Crystal record: NbPt4S4Se6 (P3m1)

This crystal was modelled from TiPt4S4Se6 (P3m1; itself made from PtSe2 by substitution) by replacing Ti by Nb.

We optimised the atoms and lattice with plane-wave r2SCAN+D3(BJ) in VASP, keeping the symmetry. We then ran the hybrid HSE06+D3(BJ) (VASP) on the result. For comparison we relaxed it with rev-vdW-DF2 (VASP).

Computing times, on virtual CPUs of a shared Intel Xeon server
Method | k-points | One run
r2SCAN+D3(BJ) (VASP) | 11×11×1 | not given
r2SCAN+D3(BJ) (GPAW) | 11×11×1 | 3.4 min on 8 CPUs
rev-vdW-DF2 (VASP) | 11×11×1 | not given
MGGAC (VASP) | 11×11×1 | not given
HSE06+D3(BJ) (VASP) | 10×10×1 | not given
One run is the wall time to compute the 15-atom cell from scratch, at fixed geometry with those k-points, plus any analysis of its bands, orbitals and charges, which differs between methods. HSE06+D3(BJ) (VASP) takes its exact exchange from every second k-point along each axis.

The formation energy's elemental references include the S8 molecule. HSE06+D3(BJ) tends to make a metal's bands too wide and its moments too large, so a GGA is often nearer to measurement. The density of states is a broadened average over interpolated bands, and can be 20% or more from the value at the Fermi level itself.

data_NbPt4S4Se6
_symmetry_space_group_name_H-M 'P3m1'
_symmetry_Int_Tables_number 156
_cell_length_a 3.613
_cell_length_b 3.613
_cell_length_c 27.317
_cell_angle_alpha 90
_cell_angle_beta 90
_cell_angle_gamma 120
loop_
_atom_site_label
_atom_site_fract_x
_atom_site_fract_y
_atom_site_fract_z
S1 0.3333 0.6667 0.455
S2 0.6667 0.3333 0.7501
S3 0.6667 0.3333 0.9371
S4 0.3333 0.6667 0.8373
Nb1 0 0 0.9883
Se1 0.6667 0.3333 0.1545
Se2 0.3333 0.6667 0.0472
Se3 0.6667 0.3333 0.3615
Se4 0.3333 0.6667 0.2542
Se5 0.6667 0.3333 0.5523
Se6 0.3333 0.6667 0.6517
Pt1 0 0 0.2044
Pt2 0 0 0.4107
Pt3 0 0 0.6019
Pt4 0 0 0.7936

Property | r2SCAN+D3(BJ) | HSE06+D3(BJ) | rev-vdW-DF2
Formation energy (eV/atom) | −0.569 | n/a | −0.503
Volume per atom (Å³) | 20.59 | n/a | 20.26
Density of states within 0.4 eV of E_F (states/eV per atom) | 0.21 | 0.15 | 0.30

It has no band gap in r2SCAN+D3(BJ). It has none in HSE06+D3(BJ) either. The tight-binding model GFN1-xTB disagrees on the density of states within 0.4 eV of E_F, giving 0.45 states/eV per atom.